Relaxed structures: Y2ZnAl

One point defect at a time was put into Y2ZnAl: Al vacancy; Zn-on-Al antisite; Y vacancy. The perfect cell has 32 atoms. Its lattice was held, and the atoms relaxed.

Y2ZnAl (Fm-3m), relaxed in r2SCAN+SOC:
{"group": "Fm-3m", "cell": {"a": 7.183}, "sites": [["Al", "4b", 0, 0, 0.5], ["Y", "8c", 0.25, 0.25, 0.25], ["Zn", "4a", 0, 0, 0]]}

A neutral Al vacancy in Y2ZnAl (Fm-3m), 32-atom cell, relaxed in r2SCAN:
{"group": "Fm-3m", "cell": {"a": 14.367}, "sites": [["Al", "4a", 0, 0, 0], ["Al", "24d", 0, 0.25, 0.25], ["Y", "32f", 0.1229, 0.1229, 0.3771], ["Y", "32f", 0.1258, 0.1258, 0.1258], ["Zn", "8c", 0.25, 0.25, 0.25], ["Zn", "24e", 0, 0, 0.249]]}

A neutral Al vacancy in Y2ZnAl (Fm-3m), 32-atom cell, relaxed in PBEsol:
{"group": "Fm-3m", "cell": {"a": 14.209}, "sites": [["Al", "4a", 0, 0, 0], ["Al", "24d", 0, 0.25, 0.25], ["Y", "32f", 0.1231, 0.1231, 0.3769], ["Y", "32f", 0.126, 0.126, 0.126], ["Zn", "8c", 0.25, 0.25, 0.25], ["Zn", "24e", 0, 0, 0.247]]}

A neutral Al vacancy in Y2ZnAl (Fm-3m), 32-atom cell, relaxed in r2SCAN+SOC:
{"group": "Fm-3m", "cell": {"a": 14.366}, "sites": [["Al", "4a", 0, 0, 0], ["Al", "24d", 0, 0.25, 0.25], ["Y", "32f", 0.1229, 0.1229, 0.3771], ["Y", "32f", 0.1258, 0.1258, 0.1258], ["Zn", "8c", 0.25, 0.25, 0.25], ["Zn", "24e", 0, 0, 0.2489]]}

A neutral Zn-on-Al antisite in Y2ZnAl (Fm-3m), 32-atom cell, relaxed in r2SCAN:
{"group": "Fm-3m", "cell": {"a": 14.367}, "sites": [["Al", "4a", 0, 0, 0], ["Al", "24d", 0, 0.25, 0.25], ["Y", "32f", 0.1238, 0.1238, 0.3762], ["Y", "32f", 0.1255, 0.1255, 0.1255], ["Zn", "4b", 0, 0, 0.5], ["Zn", "8c", 0.25, 0.25, 0.25], ["Zn", "24e", 0, 0, 0.2492]]}

A neutral Zn-on-Al antisite in Y2ZnAl (Fm-3m), 32-atom cell, relaxed in PBEsol:
{"group": "Fm-3m", "cell": {"a": 14.209}, "sites": [["Al", "4a", 0, 0, 0], ["Al", "24d", 0, 0.25, 0.25], ["Y", "32f", 0.1239, 0.1239, 0.3761], ["Y", "32f", 0.1255, 0.1255, 0.1255], ["Zn", "4b", 0, 0, 0.5], ["Zn", "8c", 0.25, 0.25, 0.25], ["Zn", "24e", 0, 0, 0.2489]]}

A neutral Zn-on-Al antisite in Y2ZnAl (Fm-3m), 32-atom cell, relaxed in r2SCAN+SOC:
{"group": "Fm-3m", "cell": {"a": 14.366}, "sites": [["Al", "4a", 0, 0, 0], ["Al", "24d", 0, 0.25, 0.25], ["Y", "32f", 0.1238, 0.1238, 0.3762], ["Y", "32f", 0.1255, 0.1255, 0.1255], ["Zn", "4b", 0, 0, 0.5], ["Zn", "8c", 0.25, 0.25, 0.25], ["Zn", "24e", 0, 0, 0.2491]]}

A neutral Y vacancy in Y2ZnAl (Fm-3m), 32-atom cell, relaxed in r2SCAN:
{"group": "F-43m", "cell": {"a": 14.367}, "sites": [["Al", "16e", 0.1225, 0.1225, 0.8775], ["Al", "16e", 0.124, 0.124, 0.376], ["Y", "4b", 0, 0, 0.5], ["Y", "4c", 0.25, 0.25, 0.25], ["Y", "4d", 0.25, 0.25, 0.75], ["Y", "24f", 0, 0, 0.2432], ["Y", "24g", 0.0011, 0.25, 0.75], ["Zn", "16e", 0.1221, 0.1221, 0.1221], ["Zn", "16e", 0.124, 0.124, 0.624]]}

A neutral Y vacancy in Y2ZnAl (Fm-3m), 32-atom cell, relaxed in PBEsol:
{"group": "F-43m", "cell": {"a": 14.209}, "sites": [["Al", "16e", 0.1212, 0.1212, 0.8788], ["Al", "16e", 0.1241, 0.1241, 0.3759], ["Y", "4b", 0, 0, 0.5], ["Y", "4c", 0.25, 0.25, 0.25], ["Y", "4d", 0.25, 0.25, 0.75], ["Y", "24f", 0, 0, 0.2452], ["Y", "24g", 0.0008, 0.25, 0.75], ["Zn", "16e", 0.1199, 0.3801, 0.3801], ["Zn", "16e", 0.124, 0.124, 0.624]]}

A neutral Y vacancy in Y2ZnAl (Fm-3m), 32-atom cell, relaxed in r2SCAN+SOC:
{"group": "F-43m", "cell": {"a": 14.366}, "sites": [["Al", "16e", 0.1225, 0.1225, 0.8775], ["Al", "16e", 0.124, 0.124, 0.376], ["Y", "4b", 0, 0, 0.5], ["Y", "4c", 0.25, 0.25, 0.25], ["Y", "4d", 0.25, 0.25, 0.75], ["Y", "24f", 0, 0, 0.2433], ["Y", "24g", 0.001, 0.25, 0.75], ["Zn", "16e", 0.1219, 0.1219, 0.1219], ["Zn", "16e", 0.1239, 0.1239, 0.6239]]}
